Relaxed structures: Sc2H3P3O9

Biaxial strain was applied to Sc2H3P3O9 in the (0001) plane. Positive strain is tensile. The atoms and the rest of the lattice relaxed, so that the only stress is the imposed one.

Sc2H3P3O9 (P63/m), relaxed in PBE:
{"group": "P6_3/m", "cell": {"a": 8.543, "c": 7.801}, "sites": [["H", "6h", 0.0006, 0.8215, 0.75], ["O", "6h", 0.1424, 0.4992, 0.25], ["O", "12i", 0.148, 0.7016, 0.5854], ["P", "6h", 0.0416, 0.6809, 0.75], ["Sc", "4f", "1/3", "2/3", 0.0452]]}

Sc2H3P3O9 (P63/m), +1.2% biaxial strain in the (0001) plane, relaxed in PBE:
{"group": "P6_3/m", "cell": {"a": 8.645, "c": 7.783}, "sites": [["H", "6h", 0.003, 0.8163, 0.75], ["O", "6h", 0.1436, 0.5007, 0.25], ["O", "12i", 0.1453, 0.694, 0.5852], ["P", "6h", 0.0404, 0.6752, 0.75], ["Sc", "4f", "1/3", "2/3", 0.0448]]}

Sc2H3P3O9 (P63/m), +2.4% biaxial strain in the (0001) plane, relaxed in PBE:
{"group": "P6_3/m", "cell": {"a": 8.748, "c": 7.765}, "sites": [["H", "6h", 0.0052, 0.8108, 0.75], ["O", "6h", 0.1445, 0.5023, 0.25], ["O", "12i", 0.1429, 0.6866, 0.5851], ["P", "6h", 0.0393, 0.6694, 0.75], ["Sc", "4f", "1/3", "2/3", 0.0445]]}

Sc2H3P3O9 (P63/m), +3.6% biaxial strain in the (0001) plane, relaxed in PBE:
{"group": "P6_3/m", "cell": {"a": 8.85, "c": 7.749}, "sites": [["H", "6h", 0.0073, 0.8052, 0.75], ["O", "6h", 0.1451, 0.504, 0.25], ["O", "12i", 0.1408, 0.6795, 0.585], ["P", "6h", 0.0384, 0.6637, 0.75], ["Sc", "4f", "1/3", "2/3", 0.0441]]}

Sc2H3P3O9 (P63/m), +3.6% biaxial strain in the (0001) plane, other dimensions held, relaxed in PBE:
{"group": "P6_3/m", "cell": {"a": 8.85, "c": 7.801}, "sites": [["H", "6h", 0.0086, 0.8048, 0.75], ["O", "6h", 0.1449, 0.5045, 0.25], ["O", "12i", 0.141, 0.6782, 0.5858], ["P", "6h", 0.039, 0.6628, 0.75], ["Sc", "4f", "1/3", "2/3", 0.0444]]}
